Magnetic moments of Mg2RuMnO6 (P21/c)

The starting structure is that of Ca2MnReO6 (P21/c), with Ca replaced by Mg, and Re replaced by Ru.

Method
VASP relaxed the atoms and the lattice in PBE+U, with PBE PAW potentials (O, Mg, Mn_pv, Ru_pv), a 520 eV cutoff, Gaussian smearing of 0.05 eV, U = 3.9 eV on Mn d and 5×4×3 k-points along the computed cell's own vectors. r2SCAN was run once at that geometry, with no U, from the same starting spins. The spins are collinear and spin–orbit coupling is left out, so no moment has an orbital part. An atom's moment is the part within a sphere round it, so the atoms' moments needn't add up to the cell's. In a test, such moments on V to Ni lay typically 0.2 to 0.4 μB from measured ordered moments. In a test, a search of spin orders like the one below ended with antiparallel spins for three in four known antiferromagnets, and with parallel ones for seven in eight ferromagnets.

Computing times, on virtual CPUs of a shared Intel Xeon server
Method | k-points | Work | Runs | Total CPU time
PBE+U (VASP) | 5×4×3 | 1 cell of 20 atoms, relaxed | 11 | 3 h
r2SCAN (VASP) | 5×4×3 | 1 cell of 20 atoms, fixed geometry | 1 | 43 min
A total includes any relaxation, mostly from another method's geometry, and further runs for band edges, spin states, other properties or references, whose cells and meshes can differ.

In a metal, r2SCAN tends to overstate moments. The PBE+U formation energy is against the pure elements, each relaxed by the same method but with no U on Mn. It includes the fitted corrections of Wang et al. (2021) that the Materials Project uses: −0.687 eV for each O and −1.668 eV for each Mn. In a test on known compounds, such values lay typically 0.05 eV per atom from measured enthalpies, and over 0.18 in one case of ten. It doesn't show whether the crystal is stable against other compounds.

Structure
The crystal is monoclinic (P21/c). Its 20-atom cell in fractional coordinates:
a, b, c = 5.04, 5.239, 9.194 Å; α, β, γ = 90°, 121.93°, 90°
O 0.2768 0.1932 0.5876
O 0.2768 0.3068 0.0876
O 0.7232 0.8068 0.4124
O 0.7232 0.6932 0.9124
O 0.3764 0.6902 0.5574
O 0.3764 0.8098 0.0574
O 0.6236 0.3098 0.4426
O 0.6236 0.1902 0.9426
O 0.0918 0.5778 0.7309
O 0.0918 0.9222 0.2309
O 0.9082 0.4222 0.2691
O 0.9082 0.0778 0.7691
Mg 0.2834 0.9423 0.7652
Mg 0.2834 0.5577 0.2652
Mg 0.7166 0.0577 0.2348
Mg 0.7166 0.4423 0.7348
Mn 0.5 0.5 0
Mn 0.5 0 0.5
Ru 0 0.5 0.5
Ru 0 0 0

Spin moments in μB, in the same order of atoms:
PBE+U: −0.12 −0.12 −0.12 −0.12 −0.12 −0.12 −0.12 −0.12 −0.13 −0.13 −0.13 −0.13 −0.01 −0.01 −0.01 −0.01 3.76 3.76 −1.81 −1.81
r2SCAN: −0.09 −0.09 −0.09 −0.09 −0.09 −0.09 −0.09 −0.09 −0.12 −0.12 −0.12 −0.12 0.00 0.00 0.00 0.00 3.56 3.56 −1.88 −1.88

Results
Net spin moment of the 20-atom cell: PBE+U gives 2.16 μB, r2SCAN gives 2.00 μB
Formation energy: PBE+U gives −2.196 eV/atom
Volume: PBE+U gives 10.30 Å³ per atom

In PBE+U the state given has antiparallel spins that don't cancel, and no gap or one of under 0.1 eV. Its spins started with sizes of 5 μB on Mn and 2 μB on Ru. The crystal was first relaxed from a start with parallel spins, and two other patterns of signs were then tried at that geometry. The lower lay 74 meV per atom of Mn or Ru below the first state, so it was relaxed in its turn and is the one given. The first had parallel spins, with a net moment of 13.80 μB for this cell. An order that wasn't tried may lie lower. The relaxation kept the symmetry of the atoms and their starting spins. Any distortions of under 0.02 Å were then averaged out.